Relaxed structures: WMoO6

In WMoO6, every W atom was replaced by Cr or Te. Each began in the structure of WMoO6, and the atoms and the lattice relaxed within its symmetry.

TeMoO6 (P4/mmm), held on the lattice of WMoO6, relaxed in PBEsol (VASP):
{"group": "P4/mmm", "cell": {"a": 3.8, "c": 7.599}, "sites": [["Mo", "1b", 0, 0, 0.5], ["O", "2e", 0, 0.5, 0.5], ["O", "2f", 0, 0.5, 0], ["O", "2g", 0, 0, 0.2516], ["Te", "1a", 0, 0, 0]]}
